Relaxed structures: ScTaO4

In ScTaO4, every Sc atom was replaced by Y or Lu. Each began in the structure of ScTaO4, and the atoms and the lattice relaxed within its symmetry.

YTaO4 (P-4m2), held on the lattice of ScTaO4, relaxed in PBE (VASP):
{"group": "P-4m2", "cell": {"a": 3.519, "c": 5.247}, "sites": [["O", "2g", 0, 0.5, 0.3088], ["O", "2g", 0, 0.5, 0.7597], ["Ta", "1c", 0.5, 0.5, 0.5], ["Y", "1a", 0, 0, 0]]}
